Crystal record: AcRuCoO6 (P-31c)

This crystal was modelled from AcRuCoO6 (P312) by rearranging the Co and Ru atoms into a pattern of space group P-31c.

r2SCAN: meta-GGA DFT (VASP), gave the structure
PBEsol: plane-wave DFT (VASP), relaxed for itself

Computing times, on virtual CPUs of a shared Intel Xeon server
Method | k-points | One run
r2SCAN (VASP) | 7×7×3 | 9.5 min on 16 CPUs
PBEsol (VASP) | 7×7×3 | 3.5 min on 16 CPUs
One run is the wall time to compute the 18-atom cell from scratch, at fixed geometry with those k-points, plus any analysis of its bands, orbitals and charges, which differs between methods.

r2SCAN tends to overstate a metal's moments. r2SCAN often misses the gap of magnetic compounds like this one. Bulk AcRuCoO6 (P-31c order) was computed with parallel spins. At its relaxed geometry under PBEsol, one antiparallel start ends about 105 meV per magnetic atom higher, and no other order was tried. That test may not hold for r2SCAN, which finds much larger moments.

The crystal is trigonal (P-31c). Its primitive cell in fractional coordinates:
a, b, c = 5.065, 5.065, 10.613 Å; α, β, γ = 90°, 90°, 120°
O 0.3323 0.0494 0.3998
O 0.3163 0.0415 0.8998
O 0.937 0.2828 0.3998
O 0.945 0.2749 0.8998
O 0.7036 0.6542 0.3998
O 0.7116 0.6701 0.8998
O 0.945 0.6701 0.1002
O 0.937 0.6542 0.6002
O 0.7116 0.0415 0.1002
O 0.7036 0.0494 0.6002
O 0.3163 0.2749 0.1002
O 0.3323 0.2828 0.6002
Co 0.991 0.9955 0
Co 0.6576 0.3288 0.5
Ru 0.991 0.9955 0.5
Ru 0.6576 0.3288 0
Ac 0.3243 0.6622 0.25
Ac 0.3243 0.6622 0.75

At 0 K, the machine-learned potential PET-OMat-S finds it unstable, with imaginary vibration in a supercell of 72 atoms (down to 30i cm⁻¹).

Property | r2SCAN | PBEsol
Formation energy (eV/atom) | −1.934 | −1.779
Spin moment per atom (μB) | 0.22 | 0.22
Volume per atom (Å³) | 13.10 | 12.85

It has no band gap in r2SCAN, and the states at the Fermi level are mainly Co d, O p and Ru d.